AuInSn2 (P4/mmm)

The starting structure is that of In (I4/mmm), with 1/2 of the In replaced by Sn and 1/4 of the In replaced by Au in one ordered arrangement.

GPAW relaxed the cell in PBEsol, with GPAW's PBE PAW data sets, plane waves to 550 eV, Gaussian smearing of 0.1 eV. A copy was also relaxed with the machine-learned potential PET-OMat-S.

Computing times, on virtual CPUs of a shared server
Method | k-points | One run
PBEsol (GPAW) | 10×10×5 | 95 s on 2 CPUs
r2SCAN (VASP) | 10×10×5 | not given
PET-OMat-S | n/a | under 1 s on 1 CPU
One run is the wall time to compute the 4-atom cell from scratch, at fixed geometry with those k-points, plus any analysis of its bands, orbitals and charges, which differs between methods.

The density of states is a broadened average over interpolated bands, and can be 20% or more from the value at the Fermi level itself. The Fermi velocity is from interpolated bands, which at times puts it 10 to 20% too low.

The crystal is tetragonal (P4/mmm). Its primitive cell in JSON:
{"lattice_angstrom": [[2.4029, -2.4029, 0.0], [2.4029, 2.4029, 0.0], [0.0, 0.0, 8.1349]], "species": ["In", "Sn", "Sn", "Au"], "fractional": [[0.5, 0.5, 0.0], [0.0, 0.0, 0.7155], [0.0, 0.0, 0.2845], [0.5, 0.5, 0.5]]}

Property | Method and value
Formation energy (eV/atom) | PBEsol gives −0.071, PET-OMat-S gives −0.076
Volume per atom (Å³) | PBEsol gives 23.49, PET-OMat-S gives 25.08
Bulk modulus (GPa) | PBEsol gives 60, PET-OMat-S gives 54
Density of states at E_F (states/eV per atom) | PBEsol gives 0.39
Shear modulus (GPa) | PBEsol gives 11, PET-OMat-S gives 12
Debye temperature from elasticity (K) | PBEsol gives 123, PET-OMat-S gives 134
Highest phonon at Γ (cm⁻¹) | PBEsol gives 112, PET-OMat-S gives 108
Mean Fermi velocity (10⁵ m/s) | PBEsol gives 8.7

It has no band gap in PBEsol. With 14×14×6 k-points in place of 10×10×5, PBEsol gives a mean Fermi velocity of 9.9 × 10⁵ m/s.

At 0 K, PBEsol finds no imaginary vibration at the zone centre.